Relaxed structures: Mn2SeTe

A uniaxial stress strained Mn2SeTe along [001]. Positive strain is tensile. Indices refer to the conventional cell of the ordered crystal (C222). On the tetragonal axes of the simpler crystal in which Se and Te aren't told apart, [001] is of the type <001>. The atoms and the rest of the lattice relaxed, so that the only stress is the imposed one.

Mn2SeTe (C222), -2% uniaxial strain along [001], spin-polarized, relaxed in PBEsol:
{"group": "C222", "cell": {"a": 5.844, "b": 6.026, "c": 5.802}, "sites": [["Mn", "4k", 0.25, 0.25, 0.7779], ["Se", "2b", 0, 0.5, 0], ["Te", "2d", 0, 0, 0.5]]}

Mn2SeTe (C222), -1% uniaxial strain along [001], spin-polarized, relaxed in PBEsol:
{"group": "C222", "cell": {"a": 5.821, "b": 5.999, "c": 5.861}, "sites": [["Mn", "4k", 0.25, 0.25, 0.7773], ["Se", "2b", 0, 0.5, 0], ["Te", "2d", 0, 0, 0.5]]}

Mn2SeTe (C222), +1% uniaxial strain along [001], spin-polarized, relaxed in PBEsol:
{"group": "C222", "cell": {"a": 5.775, "b": 5.943, "c": 5.979}, "sites": [["Mn", "4k", 0.25, 0.25, 0.7761], ["Se", "2b", 0, 0.5, 0], ["Te", "2d", 0, 0, 0.5]]}

Mn2SeTe (C222), +2% uniaxial strain along [001], spin-polarized, relaxed in PBEsol:
{"group": "C222", "cell": {"a": 5.752, "b": 5.916, "c": 6.039}, "sites": [["Mn", "4k", 0.25, 0.25, 0.7755], ["Se", "2b", 0, 0.5, 0], ["Te", "2d", 0, 0, 0.5]]}

Mn2SeTe (C222), +2% uniaxial strain along [001], other dimensions held, spin-polarized, relaxed in PBEsol:
{"group": "C222", "cell": {"a": 5.798, "b": 5.971, "c": 6.039}, "sites": [["Mn", "4k", 0.25, 0.25, 0.7755], ["Se", "2b", 0, 0.5, 0], ["Te", "2d", 0, 0, 0.5]]}
